Relaxed structures from a DFT study of Ru on Li's site in LiNbO3 (R3c)

They can include metastable forms and reference structures, such as a clean host or a free molecule. Learned potentials proposed many of the starting structures, and made any amorphous part.

A periodic cell (Li37Nb38O114Ru, charge +4, atomic moments summing to 2.8 μB), relaxed in r2SCAN:
190
Lattice="7.7065 10.3818 4.6279 12.8441 -1.4831 -4.6279 -5.1376 11.8649 -4.6279" pbc="T T T"
Ru 7.706 10.381 -9.119
O 8.351 9.016 -7.828
O 6.201 10.505 -7.828
O 8.564 11.622 -7.828
Li 5.123 8.899 -6.973
Li 10.28 8.885 -6.974
Li 7.714 13.358 -6.973
Nb 10.303 5.942 -6.237
Nb 2.564 10.351 -6.237
Nb 7.705 10.38 -6.161
Nb 10.251 14.849 -6.236
O 12.157 2.991 -5.368
O 9.273 4.582 -5.375
O 6.809 5.745 -5.382
O 11.955 5.747 -5.36
O 4.456 7.48 -5.387
O 9.583 7.494 -5.408
O 1.567 9.019 -5.359
O 6.726 8.996 -5.395
O 11.844 9.018 -5.387
O -0.919 10.222 -5.368
O 4.268 10.2 -5.409
O 9.395 10.226 -5.395
O 1.9 11.924 -5.376
O 6.997 11.922 -5.395
O 12.17 11.922 -5.382
O 4.139 13.476 -5.382
O 9.267 13.45 -5.409
O 6.818 14.647 -5.387
O 11.944 14.638 -5.376
O 9.595 16.378 -5.359
O 11.88 17.931 -5.368
Li 10.28 3.016 -4.665
Li 0.04 11.835 -4.665
Li 12.797 16.293 -4.665
Li 2.564 7.416 -4.63
Li 7.71 7.401 -4.628
Li 12.845 7.411 -4.63
Li 5.122 11.868 -4.629
Li 10.285 11.875 -4.629
Li 7.709 16.317 -4.63
Nb 10.141 0.121 -4.023
Nb -2.397 13.401 -4.023
Nb 15.373 17.619 -4.023
Nb 12.854 4.444 -3.922
Nb 7.738 4.455 -3.947
Nb -0.011 8.89 -3.922
Nb 5.116 8.895 -3.928
Nb 10.286 8.882 -3.928
Nb 2.557 13.315 -3.948
Nb 7.713 13.366 -3.928
Nb 12.821 13.372 -3.948
Nb 10.272 17.808 -3.922
O 5.81 1.537 -3.062
O 10.98 1.525 -3.078
O 3.551 3.09 -3.068
O 8.703 3.074 -3.079
O 13.861 3.069 -3.072
O 6.023 4.266 -3.06
O 11.167 4.255 -3.07
O 3.249 5.993 -3.061
O 8.39 5.984 -3.063
O 13.525 5.978 -3.051
O 0.983 7.543 -3.051
O 6.131 7.543 -3.072
O 11.276 7.528 -3.06
O -1.705 8.706 -3.072
O 3.449 8.717 -3.06
O 8.599 8.716 -3.077
O 13.734 8.717 -3.061
O 0.67 10.446 -3.07
O 5.816 10.44 -3.077
O 10.951 10.436 -3.073
O 16.098 10.429 -3.068
O -1.6 11.973 -3.078
O 3.556 11.987 -3.064
O 8.701 11.988 -3.078
O 13.843 11.982 -3.06
O 0.879 13.171 -3.079
O 6.035 13.164 -3.073
O 11.171 13.173 -3.063
O 16.312 13.162 -3.061
O 3.251 14.895 -3.06
O 8.392 14.899 -3.06
O 13.535 14.898 -3.079
O 0.994 16.445 -3.062
O 6.133 16.435 -3.061
O 11.28 16.442 -3.07
O 3.468 17.625 -3.068
O 8.609 17.623 -3.051
O 13.738 17.644 -3.078
O 10.96 19.368 -3.072
O 8.599 -0.149 -3.047
O -1.861 14.872 -3.047
O 16.379 16.42 -3.047
Li 7.68 1.501 -2.295
Li 10.281 5.932 -2.341
Li 15.377 5.91 -2.33
Li -0.002 5.973 -2.33
Li 5.145 5.961 -2.321
Li 2.566 10.375 -2.341
Li 7.706 10.381 -2.333
Li 12.814 10.374 -2.321
Li 0.028 14.844 -2.295
Li 5.158 14.809 -2.322
Li 10.271 14.836 -2.341
Li 15.41 14.799 -2.295
Li 7.742 19.261 -2.33
Nb 5.174 3.032 -1.674
Nb 0.082 3.075 -1.732
Nb 17.845 7.431 -1.732
Nb 15.337 11.862 -1.674
Nb 2.608 16.248 -1.674
Nb 5.191 20.636 -1.733
Nb 10.288 2.946 -1.635
Nb 2.565 7.412 -1.61
Nb 7.703 7.423 -1.626
Nb 12.847 7.413 -1.61
Nb -0.023 11.861 -1.635
Nb 5.146 11.862 -1.626
Nb 10.269 11.857 -1.626
Nb 7.705 16.317 -1.61
Nb 12.853 16.334 -1.635
O 4.118 1.568 -0.791
O 1.673 2.773 -0.75
O 6.796 2.784 -0.751
O 1.556 6.046 -0.756
O 6.696 6.063 -0.75
O 9.381 7.229 -0.752
O 14.535 7.223 -0.756
O 7.022 8.963 -0.76
O 17.311 8.961 -0.75
O 4.138 10.507 -0.751
O 9.277 10.498 -0.76
O 6.819 11.683 -0.76
O 11.95 11.667 -0.75
O 17.133 11.682 -0.791
O 4.471 13.414 -0.75
O 9.599 13.408 -0.752
O 14.741 13.392 -0.751
O 1.581 14.968 -0.751
O 1.867 17.894 -0.791
O 7.027 17.875 -0.756
O 4.133 19.41 -0.751
O 4.444 4.495 -0.733
O 9.586 4.499 -0.749
O 11.855 6.048 -0.745
O 4.237 7.238 -0.73
O 12.163 8.949 -0.73
O 1.879 8.955 -0.745
O 14.435 10.5 -0.733
O 1.672 11.695 -0.75
O 6.718 14.957 -0.73
O 11.86 14.951 -0.749
O 9.384 16.141 -0.745
O 4.239 16.15 -0.734
Li 5.147 8.914 -0.072
Li 10.256 8.899 -0.073
Li 7.714 13.331 -0.073
Li 2.558 4.492 -0.004
Li 7.681 4.456 -0.032
Li 15.38 8.869 -0.004
Li 12.85 13.323 -0.032
Li 2.586 13.365 -0.032
Li 5.179 17.784 -0.005
Nb 10.255 5.864 0.64
Nb 2.519 10.431 0.64
Nb 10.341 14.847 0.64
Nb 5.142 5.942 0.702
Nb 7.705 10.381 0.682
Nb 12.831 10.38 0.702
Nb 5.143 14.82 0.702
O 8.697 9.01 1.545
O 6.023 10.209 1.545
O 8.398 11.925 1.545
O 3.463 5.742 1.578
O 5.836 7.483 1.597
O 10.968 7.457 1.567
O 3.543 9.018 1.567
O 13.845 9.028 1.578
O 11.151 10.212 1.598
O 6.13 13.449 1.597
O 8.606 14.668 1.567
O 5.809 16.374 1.578
Li 7.718 7.408 2.206
Li 5.124 11.858 2.205
Li 10.276 11.878 2.205
O 6.867 8.897 3.871
O 9.412 10.397 3.873
O 6.84 11.85 3.872

A periodic cell (Li37Nb38O114Ru, charge +7), relaxed in r2SCAN:
190
Lattice="7.7065 10.3818 4.6279 12.8441 -1.4831 -4.6279 -5.1376 11.8649 -4.6279" pbc="T T T"
Ru 7.711 10.38 -9.14
O 8.308 9.039 -7.859
O 6.252 10.532 -7.86
O 8.572 11.568 -7.86
Li 5.103 8.887 -6.95
Li 10.305 8.869 -6.949
Li 7.721 13.381 -6.949
Nb 10.313 5.94 -6.223
Nb 2.564 10.345 -6.223
Nb 10.254 14.853 -6.223
Nb 7.711 10.378 -6.13
O 12.164 2.972 -5.364
O 9.282 4.57 -5.366
O 6.826 5.746 -5.377
O 11.961 5.736 -5.354
O 4.474 7.49 -5.396
O 9.582 7.491 -5.413
O 1.564 9.02 -5.353
O 6.732 8.991 -5.391
O 11.833 9.021 -5.395
O -0.931 10.225 -5.365
O 4.273 10.204 -5.414
O 9.403 10.227 -5.391
O 1.893 11.924 -5.367
O 6.997 11.921 -5.392
O 12.166 11.931 -5.378
O 9.277 13.445 -5.413
O 4.138 13.462 -5.379
O 6.825 14.628 -5.395
O 11.957 14.647 -5.366
O 9.607 16.382 -5.354
O 11.896 17.942 -5.365
Li 10.296 3.006 -4.694
Li 0.032 11.826 -4.695
Li 12.802 16.307 -4.693
Li 2.565 7.435 -4.629
Li 7.717 7.398 -4.61
Li 12.833 7.395 -4.628
Li 5.126 11.864 -4.612
Li 10.288 11.875 -4.611
Li 7.732 16.308 -4.63
Nb 10.049 0.113 -4.035
Nb -2.35 13.486 -4.036
Nb 15.431 17.539 -4.035
Nb 7.765 4.444 -3.948
Nb 12.857 4.43 -3.921
Nb -0.016 8.898 -3.921
Nb 5.119 8.894 -3.917
Nb 10.292 8.878 -3.917
Nb 2.542 13.299 -3.948
Nb 7.719 13.366 -3.918
Nb 12.822 13.395 -3.948
Nb 10.289 17.811 -3.921
O 5.789 1.534 -3.057
O 11.001 1.471 -3.088
O 8.707 3.049 -3.083
O 3.558 3.113 -3.067
O 13.891 3.064 -3.075
O 11.171 4.221 -3.079
O 6.033 4.27 -3.061
O 3.273 6.017 -3.069
O 13.511 5.97 -3.052
O 6.138 7.55 -3.061
O 11.272 7.518 -3.057
O 0.993 7.563 -3.051
O -1.716 8.686 -3.075
O 3.452 8.727 -3.056
O 8.605 8.71 -3.065
O 13.708 8.719 -3.067
O 5.818 10.441 -3.066
O 10.947 10.433 -3.062
O 16.08 10.418 -3.068
O 0.647 10.462 -3.08
O -1.648 11.984 -3.089
O 8.71 11.989 -3.066
O 13.841 11.982 -3.061
O 16.332 13.139 -3.057
O 0.864 13.182 -3.083
O 6.045 13.157 -3.062
O 3.258 14.887 -3.061
O 8.408 14.894 -3.057
O 13.56 14.907 -3.082
O 6.15 16.404 -3.068
O 1.01 16.467 -3.057
O 11.312 16.456 -3.079
O 3.492 17.608 -3.068
O 8.627 17.607 -3.052
O 13.778 17.682 -3.09
O 10.956 19.39 -3.076
O 8.538 -0.115 -3.044
O 8.396 5.972 -3.048
O 3.55 11.989 -3.048
O 11.184 13.179 -3.047
O -1.791 14.909 -3.045
O 16.384 16.344 -3.044
Li 10.298 5.91 -2.382
Li 2.546 10.374 -2.381
Li 10.288 14.855 -2.381
Li 7.651 1.511 -2.269
Li 15.312 5.88 -2.332
Li 0.012 6.046 -2.332
Li 5.167 5.989 -2.322
Li 7.71 10.379 -2.341
Li 12.784 10.372 -2.321
Li 5.18 14.777 -2.321
Li 15.421 14.759 -2.272
Li 0.062 14.868 -2.272
Li 7.805 19.214 -2.332
Nb 0.127 3.187 -1.857
Nb 17.733 7.408 -1.857
Nb 5.272 20.544 -1.856
Nb 10.306 2.879 -1.667
Nb 5.188 3.062 -1.697
Nb -0.084 11.882 -1.667
Nb 15.308 11.853 -1.698
Nb 2.635 16.223 -1.698
Nb 12.909 16.378 -1.667
Nb 2.566 7.42 -1.611
Nb 7.719 7.415 -1.62
Nb 12.845 7.403 -1.61
Nb 5.138 11.854 -1.622
Nb 10.274 11.87 -1.621
Nb 7.72 16.315 -1.61
O 4.103 1.569 -0.813
O 6.791 2.777 -0.752
O 9.579 4.457 -0.771
O 11.854 6.026 -0.754
O 1.558 6.052 -0.762
O 14.534 7.215 -0.762
O 1.869 8.966 -0.751
O 1.648 11.721 -0.771
O 17.143 11.661 -0.812
O 14.755 13.385 -0.753
O 1.585 14.978 -0.753
O 11.904 14.959 -0.771
O 9.408 16.147 -0.753
O 1.885 17.909 -0.813
O 7.039 17.872 -0.762
O 1.631 2.724 -0.711
O 4.446 4.504 -0.721
O 6.701 6.066 -0.745
O 4.236 7.242 -0.727
O 9.389 7.219 -0.733
O 12.165 8.939 -0.726
O 17.38 8.943 -0.713
O 7.041 8.959 -0.732
O 4.134 10.507 -0.733
O 9.276 10.511 -0.732
O 14.43 10.49 -0.721
O 6.814 11.67 -0.732
O 11.95 11.662 -0.744
O 4.481 13.41 -0.744
O 9.609 13.414 -0.733
O 6.731 14.958 -0.726
O 4.255 16.145 -0.722
O 4.12 19.472 -0.712
Li 5.144 8.911 -0.187
Li 10.265 8.892 -0.187
Li 7.722 13.336 -0.187
Li 7.66 4.438 -0.056
Li 12.881 13.308 -0.057
Li 2.589 13.394 -0.056
Li 2.562 4.538 -0.001
Li 15.342 8.84 -0.001
Li 5.226 17.759 -0.001
Nb 10.249 5.756 0.572
Nb 2.436 10.494 0.572
Nb 10.446 14.89 0.571
Nb 5.136 5.936 0.695
Nb 7.71 10.38 0.671
Nb 12.844 10.373 0.696
Nb 5.15 14.829 0.695
O 3.472 5.758 1.587
O 11.018 7.385 1.56
O 5.836 7.51 1.607
O 3.463 9.012 1.56
O 8.684 8.999 1.588
O 13.832 9.021 1.587
O 6.028 10.228 1.588
O 11.133 10.192 1.608
O 8.42 11.913 1.588
O 6.162 13.438 1.607
O 8.649 14.744 1.56
O 5.826 16.361 1.586
Li 7.717 7.347 2.121
Li 5.082 11.89 2.122
Li 10.333 11.901 2.122
O 6.928 9.031 3.867
O 9.271 10.375 3.867
O 6.935 11.732 3.868

A periodic cell (Li37Nb38O114Ru, charge +6, atomic moments summing to 0.9 μB), relaxed in r2SCAN:
190
Lattice="7.7065 10.3818 4.6279 12.8441 -1.4831 -4.6279 -5.1376 11.8649 -4.6279" pbc="T T T"
Ru 7.692 10.391 -9.145
O 6.242 10.542 -7.856
O 8.566 11.563 -7.851
O 8.346 9.021 -7.828
Li 5.108 8.891 -6.957
Li 10.28 8.876 -6.986
Li 7.713 13.373 -6.949
Nb 10.319 5.94 -6.229
Nb 2.565 10.357 -6.233
Nb 10.257 14.853 -6.234
Nb 7.72 10.362 -6.141
O 12.161 2.992 -5.375
O 9.285 4.576 -5.366
O 6.823 5.749 -5.381
O 11.968 5.747 -5.361
O 4.467 7.487 -5.395
O 9.586 7.489 -5.413
O 1.565 9.028 -5.361
O 6.73 8.987 -5.389
O 11.843 9.021 -5.393
O -0.932 10.231 -5.364
O 4.272 10.202 -5.415
O 9.41 10.226 -5.388
O 1.901 11.931 -5.373
O 7.011 11.919 -5.405
O 12.166 11.933 -5.384
O 4.141 13.475 -5.379
O 9.279 13.45 -5.413
O 6.824 14.637 -5.396
O 11.957 14.651 -5.374
O 9.608 16.385 -5.366
O 11.899 17.949 -5.372
Li 10.296 3.019 -4.689
Li 0.043 11.832 -4.693
Li 12.818 16.321 -4.692
Li 2.565 7.435 -4.637
Li 7.717 7.4 -4.613
Li 12.837 7.4 -4.63
Li 5.13 11.866 -4.631
Li 10.286 11.877 -4.618
Li 7.729 16.312 -4.636
Nb -2.369 13.461 -4.05
Nb 10.078 0.133 -4.049
Nb 7.76 4.452 -3.951
Nb 12.822 13.397 -3.954
Nb 15.443 17.576 -3.998
Nb 12.856 4.438 -3.925
Nb -0.011 8.898 -3.929
Nb 5.119 8.897 -3.924
Nb 10.292 8.881 -3.924
Nb 2.549 13.32 -3.944
Nb 7.718 13.363 -3.929
Nb 10.29 17.813 -3.929
O 8.564 -0.126 -3.051
O 5.797 1.539 -3.062
O 10.992 1.5 -3.087
O 3.557 3.109 -3.069
O 8.705 3.062 -3.082
O 13.879 3.071 -3.073
O 11.171 4.242 -3.079
O 6.03 4.274 -3.064
O 3.268 6.014 -3.069
O 8.394 5.979 -3.054
O 13.513 5.981 -3.058
O 11.274 7.522 -3.062
O 0.993 7.559 -3.059
O 6.136 7.551 -3.065
O -1.712 8.688 -3.082
O 3.451 8.728 -3.063
O 8.604 8.714 -3.072
O 13.708 8.73 -3.074
O 5.817 10.443 -3.073
O 10.952 10.437 -3.069
O 16.083 10.425 -3.076
O 0.654 10.46 -3.082
O -1.629 11.987 -3.086
O 3.55 11.994 -3.055
O 8.709 11.99 -3.073
O 13.84 11.986 -3.07
O 0.869 13.185 -3.086
O 6.041 13.16 -3.076
O 11.182 13.18 -3.058
O 16.324 13.151 -3.07
O -1.821 14.894 -3.051
O 3.25 14.9 -3.058
O 8.403 14.895 -3.066
O 13.555 14.906 -3.08
O 6.146 16.417 -3.07
O 1.004 16.474 -3.056
O 11.307 16.454 -3.083
O 3.485 17.615 -3.075
O 8.627 17.612 -3.062
O 13.771 17.672 -3.088
O 10.957 19.385 -3.078
O 16.384 16.349 -3.036
Li 10.291 5.923 -2.371
Li 2.551 10.379 -2.389
Li 10.284 14.851 -2.374
Li 7.66 1.508 -2.28
Li 15.312 5.879 -2.337
Li 0.015 6.028 -2.34
Li 5.164 5.987 -2.325
Li 7.709 10.384 -2.34
Li 12.787 10.381 -2.321
Li 5.17 14.791 -2.327
Li 15.418 14.766 -2.275
Li 0.054 14.867 -2.286
Li 7.787 19.228 -2.341
Nb 17.719 7.43 -1.865
Nb 0.118 3.161 -1.823
Nb 5.238 20.577 -1.814
Nb 10.3 2.906 -1.659
Nb 5.188 3.06 -1.695
Nb -0.087 11.882 -1.673
Nb 15.311 11.86 -1.698
Nb 2.623 16.257 -1.68
Nb 12.892 16.367 -1.66
Nb 2.566 7.425 -1.615
Nb 7.716 7.426 -1.622
Nb 12.846 7.413 -1.614
Nb 5.138 11.861 -1.63
Nb 10.273 11.869 -1.627
Nb 7.722 16.314 -1.618
O 4.11 1.575 -0.809
O 6.794 2.786 -0.754
O 9.585 4.479 -0.766
O 11.858 6.04 -0.752
O 1.561 6.058 -0.762
O 14.535 7.224 -0.767
O 1.867 8.972 -0.761
O 1.653 11.731 -0.779
O 6.814 11.678 -0.751
O 11.953 11.668 -0.753
O 17.136 11.68 -0.818
O 4.479 13.419 -0.755
O 14.751 13.393 -0.76
O 1.583 14.986 -0.757
O 11.892 14.962 -0.766
O 9.406 16.149 -0.759
O 1.895 17.926 -0.799
O 7.042 17.874 -0.769
O 1.647 2.767 -0.719
O 4.451 4.508 -0.727
O 6.701 6.072 -0.746
O 9.389 7.229 -0.743
O 4.237 7.25 -0.733
O 12.164 8.948 -0.732
O 7.036 8.967 -0.748
O 17.364 8.959 -0.737
O 4.133 10.512 -0.743
O 9.278 10.508 -0.746
O 14.432 10.498 -0.731
O 9.611 13.417 -0.749
O 6.731 14.96 -0.732
O 4.253 16.152 -0.73
O 4.117 19.451 -0.731
Li 5.149 8.925 -0.185
Li 7.728 13.334 -0.153
Li 10.262 8.896 -0.15
Li 12.873 13.315 -0.055
Li 2.59 13.407 -0.063
Li 2.563 4.531 -0.006
Li 7.67 4.451 -0.046
Li 15.354 8.856 -0.001
Li 5.223 17.765 -0.016
Nb 10.254 5.794 0.588
Nb 2.437 10.506 0.562
Nb 10.416 14.881 0.59
Nb 5.14 5.948 0.695
Nb 7.712 10.397 0.674
Nb 12.835 10.38 0.697
Nb 5.15 14.829 0.694
O 3.454 9.01 1.547
O 8.41 11.937 1.547
O 3.468 5.757 1.576
O 10.993 7.418 1.564
O 5.835 7.513 1.607
O 8.68 9.013 1.578
O 13.835 9.028 1.579
O 6.022 10.225 1.572
O 11.138 10.205 1.602
O 6.148 13.445 1.604
O 8.639 14.725 1.553
O 5.827 16.366 1.58
Li 7.722 7.36 2.144
Li 5.089 11.891 2.136
Li 10.309 11.896 2.146
O 6.935 9.048 3.877
O 9.315 10.421 3.861
O 6.911 11.822 3.891

A periodic cell (Li15Nb16O48Ru, charge +7), relaxed in HSE06:
80
Lattice="-5.1376 -8.8986 0 -10.2753 0 0 -5.1376 -2.9662 -9.2559" pbc="T T T"
Ru -5.132 -2.966 -9.087
Nb -17.774 -10.264 -8.571
Nb -13.039 -10.263 -8.561
Nb -15.419 -6.166 -8.565
Nb -10.273 -5.93 -8.508
O -9.384 -10.728 -7.785
O -14.867 -4.3 -7.781
O -6.565 -2.765 -7.776
O -12.206 -8.903 -7.663
O -9.225 -7.223 -7.656
O -11.919 -6.2 -7.662
O -6.738 -6.107 -7.666
O -9.681 -4.382 -7.656
O -11.878 -2.774 -7.67
O -14.536 -10.555 -7.612
O -17.283 -8.825 -7.613
O -14.419 -7.311 -7.608
Li -10.308 -8.827 -7.023
Li -12.767 -4.456 -7.031
Li -7.754 -4.507 -7.03
Li -15.409 -8.899 -6.756
Nb -12.865 -7.375 -6.195
Nb -7.727 -7.45 -6.198
Nb -10.239 -2.964 -6.197
Nb -5.138 -2.962 -6.049
O -16.011 -10.353 -5.319
O -10.963 -10.336 -5.304
O -13.855 -8.691 -5.32
O -8.74 -8.724 -5.336
O -16.374 -7.655 -5.314
O -11.199 -7.62 -5.311
O -13.465 -5.862 -5.336
O -8.347 -5.882 -5.316
O -11.278 -4.294 -5.318
O -6.103 -4.32 -5.291
O -8.623 -3.206 -5.338
O -13.751 -3.124 -5.301
Li -12.932 -10.378 -4.779
Li -17.933 -10.305 -4.771
Li -15.372 -6.007 -4.775
Li -10.273 -5.932 -4.762
Nb -10.411 -8.805 -3.96
Nb -7.718 -4.609 -3.963
Nb -12.694 -4.374 -3.961
Nb -15.41 -8.895 -3.89
O -11.943 -9.082 -2.951
O -6.777 -9.132 -3.007
O -14.791 -7.36 -3.004
O -9.67 -7.372 -3.003
O -6.711 -5.796 -2.952
O -11.827 -5.728 -2.999
O -9.325 -4.69 -2.998
O -4.168 -4.587 -3.016
O -7.023 -2.987 -3.023
O -12.168 -2.907 -2.958
O -9.253 -1.309 -3.007
O -4.217 -1.315 -3.014
Li -7.736 -7.453 -2.484
Li -12.856 -7.365 -2.479
Li -10.227 -2.973 -2.482
Li -5.136 -2.964 -2.302
Nb -4.965 -5.727 -1.797
Nb -7.617 -1.731 -1.797
Nb -2.829 -1.433 -1.795
Nb -10.27 -5.93 -1.693
O -8.263 -8.839 -0.702
O -11.308 -7.252 -0.729
O -13.798 -6.217 -0.696
O -8.617 -6.168 -0.722
O -10.899 -4.376 -0.725
O -5.736 -4.448 -0.712
O -8.763 -2.73 -0.697
O -3.563 -2.747 -0.719
O -6.117 -1.719 -0.715
O -13.868 -8.9 -0.641
O -5.907 -7.562 -0.629
O -11.045 -1.337 -0.63
Li -7.592 -4.425 -0.012
Li -2.646 -4.365 -0.019
Li -5.174 -0.105 -0.022

A periodic cell (Li15Nb16O48Ru, charge +4, net moment 3 μB), relaxed in HSE06:
80
Lattice="-5.1376 -8.8986 0 -10.2753 0 0 -5.1376 -2.9662 -9.2559" pbc="T T T"
Ru -5.135 -2.964 -9.077
Nb -17.826 -10.336 -8.588
Nb -12.949 -10.27 -8.583
Nb -15.453 -6.078 -8.582
Nb -10.274 -5.93 -8.521
O -9.397 -10.658 -7.781
O -14.799 -4.328 -7.779
O -6.62 -2.812 -7.776
O -12.207 -8.869 -7.66
O -9.251 -7.231 -7.663
O -11.916 -6.175 -7.669
O -6.771 -6.135 -7.668
O -9.662 -4.396 -7.662
O -11.848 -2.788 -7.665
O -14.469 -10.587 -7.644
O -17.338 -8.869 -7.641
O -14.428 -7.239 -7.638
Li -10.274 -8.871 -7.002
Li -12.816 -4.462 -7.01
Li -7.733 -4.463 -7.006
Li -15.409 -8.899 -6.835
Nb -12.838 -7.388 -6.198
Nb -7.729 -7.42 -6.199
Nb -10.26 -2.979 -6.199
Nb -5.136 -2.965 -6.095
O -16.025 -10.349 -5.359
O -13.853 -8.703 -5.36
O -8.738 -8.729 -5.354
O -16.366 -7.642 -5.351
O -13.469 -5.865 -5.35
O -10.944 -10.344 -5.321
O -11.206 -7.623 -5.306
O -8.34 -5.884 -5.315
O -11.28 -4.285 -5.315
O -6.109 -4.306 -5.31
O -8.624 -3.2 -5.347
O -13.762 -3.138 -5.313
Li -12.906 -10.375 -4.688
Li -17.944 -10.32 -4.691
Li -15.378 -5.989 -4.689
Li -10.271 -5.93 -4.712
Nb -15.409 -8.895 -3.91
Nb -10.326 -8.854 -3.917
Nb -7.714 -4.514 -3.92
Nb -12.775 -4.419 -3.921
O -6.784 -9.129 -3.062
O -14.784 -7.359 -3.056
O -9.257 -1.315 -3.058
O -11.911 -9.092 -2.989
O -9.645 -7.366 -3.007
O -11.832 -5.755 -3.004
O -6.726 -5.767 -2.978
O -9.344 -4.675 -3.006
O -4.186 -4.663 -3.016
O -12.188 -2.937 -2.984
O -7.075 -2.937 -3.019
O -4.145 -1.295 -3.013
Li -7.691 -7.451 -2.414
Li -12.875 -7.41 -2.413
Li -10.25 -2.935 -2.407
Li -5.135 -2.962 -2.326
Nb -10.273 -5.926 -1.673
Nb -5.033 -5.843 -1.686
Nb -7.687 -1.613 -1.685
Nb -2.689 -1.432 -1.681
O -13.704 -8.9 -0.692
O -8.337 -8.831 -0.734
O -5.989 -7.418 -0.687
O -11.288 -7.259 -0.731
O -13.76 -6.158 -0.724
O -8.623 -6.142 -0.721
O -10.917 -4.391 -0.727
O -5.746 -4.439 -0.718
O -8.733 -2.801 -0.733
O -3.565 -2.754 -0.722
O -6.113 -1.706 -0.714
O -11.135 -1.478 -0.686
Li -7.643 -4.403 -0.021
Li -2.636 -4.411 -0.018
Li -5.132 -0.072 -0.021

A periodic cell (Li15Nb16O48Ru, charge +3, net moment 2 μB), relaxed in HSE06:
80
Lattice="-5.1376 -8.8986 0 -10.2753 0 0 -5.1376 -2.9662 -9.2559" pbc="T T T"
Ru -5.169 -2.974 -9.046
Nb -17.832 -10.353 -8.611
Nb -12.93 -10.274 -8.589
Nb -15.435 -6.061 -8.569
Nb -10.277 -5.93 -8.528
O -9.406 -10.664 -7.796
O -14.463 -10.588 -7.653
O -12.206 -8.859 -7.665
O -9.255 -7.231 -7.666
O -11.916 -6.17 -7.669
O -6.77 -6.152 -7.673
O -14.776 -4.372 -7.745
O -9.658 -4.397 -7.667
O -11.841 -2.789 -7.668
O -6.664 -2.81 -7.74
O -17.359 -8.882 -7.646
O -14.423 -7.249 -7.639
Li -10.266 -8.879 -6.998
Li -12.818 -4.463 -6.999
Li -7.733 -4.468 -6.993
Li -15.415 -8.906 -6.844
Nb -12.834 -7.394 -6.199
Nb -7.728 -7.413 -6.202
Nb -10.263 -2.982 -6.202
Nb -5.14 -2.979 -6.119
O -16.027 -10.347 -5.362
O -13.848 -8.711 -5.358
O -8.734 -8.734 -5.361
O -16.361 -7.642 -5.356
O -13.468 -5.874 -5.351
O -10.932 -10.353 -5.334
O -11.2 -7.627 -5.319
O -8.339 -5.887 -5.328
O -11.284 -4.281 -5.327
O -6.115 -4.311 -5.313
O -8.626 -3.198 -5.35
O -13.767 -3.147 -5.323
Li -12.892 -10.38 -4.662
Li -17.946 -10.331 -4.68
Li -15.382 -5.985 -4.663
Li -10.269 -5.926 -4.701
Nb -15.408 -8.894 -3.914
Nb -10.307 -8.866 -3.919
Nb -7.698 -4.478 -3.905
Nb -12.804 -4.423 -3.907
O -6.781 -9.126 -3.061
O -14.782 -7.364 -3.057
O -9.262 -1.311 -3.054
O -11.905 -9.104 -3.014
O -9.645 -7.37 -3.012
O -11.835 -5.758 -3.01
O -6.722 -5.762 -2.992
O -9.35 -4.677 -3.016
O -4.19 -4.668 -3.028
O -12.186 -2.933 -2.992
O -7.085 -2.933 -3.022
O -4.137 -1.302 -3.02
Li -12.875 -7.42 -2.399
Li -7.686 -7.442 -2.402
Li -10.243 -2.938 -2.398
Li -5.147 -2.963 -2.326
Nb -10.271 -5.91 -1.674
Nb -2.67 -1.438 -1.669
Nb -5.066 -5.877 -1.646
Nb -7.708 -1.542 -1.635
O -13.609 -8.887 -0.717
O -8.343 -8.833 -0.744
O -11.279 -7.257 -0.733
O -6.041 -7.333 -0.713
O -13.758 -6.143 -0.731
O -8.634 -6.135 -0.723
O -10.914 -4.387 -0.728
O -5.748 -4.419 -0.721
O -8.732 -2.803 -0.742
O -3.559 -2.758 -0.72
O -6.099 -1.702 -0.716
O -11.159 -1.502 -0.676
Li -7.648 -4.397 -0.029
Li -2.626 -4.418 -0.014
Li -5.122 -0.065 -0.02
